Relaxed structures: BaMoO4

In BaMoO4, one Mo atom in 4 was replaced by Zr or Pt. All runs used one cell of 24 atoms, in which the atoms and the lattice relaxed.

Zr substituting for Mo in BaMoO4 (I41/a), 1 in 4, spin-polarized, relaxed in HSE06:
24
Lattice="-3.0145 -2.8576 -6.3487 3.0145 2.8576 -6.3487 5.7373 -5.4183 0" pbc="T T T"
O 4.466 -4.635 -10.615
O 1.627 -0.596 -10.489
Mo 2.942 0.074 -9.521
Ba 5.81 -2.635 -9.434
O 3.627 -6.793 -8.595
O 1.964 -4.192 -8.595
O 3.61 -1.206 -8.517
O 2.273 1.355 -8.517
O 4.986 -4.085 -7.332
O 0.7 -1.174 -7.232
Ba 2.681 -2.843 -6.488
Ba -2.827 -2.723 -6.488
Mo 5.704 -5.301 -6.292
Mo 5.916 0.032 -6.292
O 4.401 -5.976 -5.323
O 1.19 -5.009 -5.323
O 4.723 -0.781 -5.266
O 1.16 0.93 -5.266
O 4.14 -3.493 -4.267
O 1.242 -2.113 -4.141
Zr 5.81 -2.635 -3.332
Ba 2.942 0.074 -3.176
O 3.62 -4.042 -0.983
O 2.168 -1.535 -0.884

Zr substituting for Mo in BaMoO4 (I41/a), 1 in 4, spin-polarized, relaxed in PBEsol:
24
Lattice="-2.8188 -2.8281 -6.1897 2.8188 2.8281 -6.1897 5.6437 -5.6622 0" pbc="T T T"
O 4.207 -4.778 -10.371
O 1.541 -0.737 -10.247
Mo 2.82 -0.002 -9.261
O 3.554 -1.283 -8.277
O 2.086 1.28 -8.277
O 3.721 -7.063 -8.222
O 1.926 -4.258 -8.222
O 4.787 -4.425 -7.239
O 0.719 -1.243 -7.151
Mo 0.076 -5.68 -6.197
Mo 5.57 -5.641 -6.197
Ba -2.784 -2.834 -6.182
Ba 2.787 -2.826 -6.182
O 4.339 -6.419 -5.194
O 1.308 -4.902 -5.194
O 4.463 -0.806 -5.201
O 1.178 0.803 -5.201
O 4.258 -3.716 -4.181
O 1.281 -2.094 -4.058
Ba 2.823 -5.661 -3.103
Zr 5.642 -2.833 -3.094
Ba 2.82 -0.002 -3.096
O 3.678 -4.069 -1.05
O 2.103 -1.588 -0.961

Zr substituting for Mo in BaMoO4 (I41/a), 1 in 4, spin-polarized, relaxed in r2SCAN:
24
Lattice="-2.9937 -2.8195 -6.3184 2.9937 2.8195 -6.3184 5.7634 -5.4153 0" pbc="T T T"
O 4.433 -4.578 -10.619
O 1.622 -0.642 -10.454
Ba -0.056 -2.764 -9.476
Ba 5.819 -2.652 -9.396
O 3.668 -6.774 -8.551
O 1.983 -4.168 -8.551
O 3.629 -1.217 -8.462
O 2.246 1.328 -8.462
O 4.995 -4.09 -7.298
O 0.706 -1.17 -7.21
Ba 2.712 -2.823 -6.428
Ba -2.824 -2.704 -6.428
Mo 5.744 -5.293 -6.248
Mo 5.895 -0.011 -6.248
O 4.453 -5.996 -5.25
O 1.199 -4.947 -5.25
O 4.667 -0.836 -5.248
O 1.208 0.948 -5.248
O 4.212 -3.545 -4.3
O 1.26 -2.066 -4.135
Zr 5.819 -2.652 -3.351
Mo -0.056 -2.764 -3.161
O 3.65 -4.033 -0.979
O 2.176 -1.538 -0.892

Pt substituting for Mo in BaMoO4 (I41/a), 1 in 4, relaxed in HSE06:
24
Lattice="-2.8663 -2.9267 -6.4671 2.92 2.6507 -6.3702 5.6215 -5.4111 -0.1446" pbc="T T T"
Mo 2.888 -3.063 -12.678
O 4.26 -5.101 -10.675
O 1.627 -0.857 -10.66
O 3.226 -6.764 -8.88
O 1.919 -4.317 -8.733
O 3.576 -1.477 -8.693
O 2.278 1.105 -8.659
O 4.96 -4.228 -7.527
O 0.605 -1.445 -7.467
O 6.264 -1.411 -7.278
Ba 2.801 -8.156 -6.692
Mo 5.67 -5.528 -6.593
Ba 2.783 -2.873 -6.55
O 1.391 -5.007 -5.566
O 1.45 0.527 -5.602
O 4.415 -6.171 -5.545
O 4.674 -0.919 -4.987
O 4.319 -3.554 -4.391
O 1.334 -2.182 -4.255
Pt 5.458 -2.443 -3.557
Ba 2.877 -5.503 -3.287
Mo 0 -2.828 -3.306
Ba 2.599 0.223 -3.223
O 2.006 -1.567 -0.767

Pt substituting for Mo in BaMoO4 (I41/a), 1 in 4, relaxed in PBEsol:
24
Lattice="-2.8488 -2.8842 -6.3688 2.8903 2.6253 -6.274 5.5921 -5.3623 -0.1311" pbc="T T T"
Mo 2.858 -3.01 -12.488
O 4.248 -4.993 -10.534
O 1.609 -0.898 -10.543
O 3.244 -6.672 -8.697
O 1.869 -4.242 -8.555
O 3.573 -1.463 -8.556
O 2.219 1.097 -8.507
O 4.886 -4.176 -7.397
O 0.621 -1.428 -7.367
O 6.234 -1.406 -7.194
Ba 2.777 -8.076 -6.57
Mo 5.629 -5.473 -6.46
Ba 2.771 -2.815 -6.438
O 1.391 -4.906 -5.463
O 1.449 0.566 -5.497
O 4.389 -6.16 -5.394
O 4.612 -0.937 -4.898
O 4.307 -3.573 -4.337
O 1.342 -2.113 -4.215
Pt 5.421 -2.417 -3.487
Mo -0.002 -2.794 -3.274
Ba 2.845 -5.463 -3.233
Ba 2.588 0.195 -3.159
O 1.974 -1.543 -0.803

Pt substituting for Mo in BaMoO4 (I41/a), 1 in 4, relaxed in r2SCAN:
24
Lattice="-2.8599 -2.8997 -6.4378 2.8974 2.6496 -6.3448 5.626 -5.4178 -0.1258" pbc="T T T"
Mo 2.868 -3.027 -12.619
O 4.273 -5.049 -10.615
O 1.617 -0.874 -10.647
O 3.229 -6.739 -8.808
O 1.884 -4.301 -8.654
O 3.57 -1.476 -8.661
O 2.243 1.103 -8.608
O 4.929 -4.223 -7.476
O 0.604 -1.43 -7.441
O 6.238 -1.423 -7.243
Ba 2.799 -8.144 -6.63
Mo 5.663 -5.519 -6.535
Ba 2.787 -2.833 -6.506
O 1.456 0.557 -5.574
O 4.423 -6.192 -5.465
O 1.401 -4.963 -5.526
O 4.64 -0.92 -4.949
O 4.342 -3.581 -4.399
O 1.352 -2.15 -4.243
Pt 5.452 -2.446 -3.522
Ba 2.88 -5.496 -3.26
Mo 0.004 -2.819 -3.301
Ba 2.592 0.193 -3.196
O 1.997 -1.565 -0.795
